Relaxed structures: WRu2Si

The outermost plane of Ru on both faces of a (110) film of WRu2Si was replaced by Fe, Co or Ni. The film has 16 atoms in its cell. They relaxed, at the in-plane lattice that an earlier step gave it.

A (110) film of WRu2Si, about 8 Å thick (on the ordered crystal's own axes), relaxed in PBEsol:
16
Lattice="6.5842 0 0 0 4.0263 0 0 0 19.0388" pbc="T T F"
Si 3.292 0 6.31
Ru 1.793 2.013 6.532
Ru 4.791 2.013 6.532
W 0 0 6.765
Si 3.292 2.013 8.414
Ru 1.876 0 8.511
Ru 4.708 0 8.511
W 0 2.013 8.556
W 0 0 10.483
Ru 1.876 2.013 10.528
Ru 4.708 2.013 10.528
Si 3.292 0 10.625
W 0 2.013 12.273
Ru 1.793 0 12.507
Ru 4.791 0 12.507
Si 3.292 2.013 12.729

A (110) film of WRu2Si, about 8 Å thick (on the ordered crystal's own axes), with Fe for the outermost Ru, spin-polarized, relaxed in PBEsol:
16
Lattice="6.5842 0 0 0 4.0263 0 0 0 19.4182" pbc="T T F"
Si 3.292 0 6.579
Fe 1.809 2.013 6.826
Fe 4.775 2.013 6.826
W 0 0 6.956
Si 3.292 2.013 8.61
Ru 1.871 0 8.693
Ru 4.713 0 8.693
W 0 2.013 8.739
W 0 0 10.679
Ru 1.871 2.013 10.725
Ru 4.713 2.013 10.725
Si 3.292 0 10.809
W 0 2.013 12.462
Fe 1.809 0 12.592
Fe 4.775 0 12.592
Si 3.292 2.013 12.839

A (110) film of WRu2Si, about 8 Å thick (on the ordered crystal's own axes), with Co for the outermost Ru, relaxed in PBEsol:
16
Lattice="6.5842 0 0 0 4.0263 0 0 0 19.4182" pbc="T T F"
Si 3.292 0 6.593
Co 1.912 2.013 6.886
Co 4.673 2.013 6.886
W 0 0 6.971
Ru 1.861 0 8.694
Ru 4.723 0 8.694
W 0 2.013 8.676
Si 3.292 2.013 8.65
W 0 0 10.742
Ru 1.861 2.013 10.724
Ru 4.723 2.013 10.724
Si 3.292 0 10.768
W 0 2.013 12.447
Co 1.912 0 12.532
Co 4.673 0 12.532
Si 3.292 2.013 12.825

A (110) film of WRu2Si, about 8 Å thick (on the ordered crystal's own axes), with Ni for the outermost Ru, relaxed in PBEsol:
16
Lattice="6.5842 0 0 0 4.0263 0 0 0 19.4182" pbc="T T F"
Si 3.292 0 6.584
Ni 1.968 2.013 6.89
Ni 4.616 2.013 6.89
W 0 0 7.006
Ru 1.872 0 8.675
Ru 4.712 0 8.675
W 0 2.013 8.675
Si 3.292 2.013 8.708
W 0 0 10.743
Si 3.292 0 10.71
Ru 1.872 2.013 10.743
Ru 4.712 2.013 10.743
W 0 2.013 12.412
Ni 1.968 0 12.528
Ni 4.616 0 12.528
Si 3.292 2.013 12.835
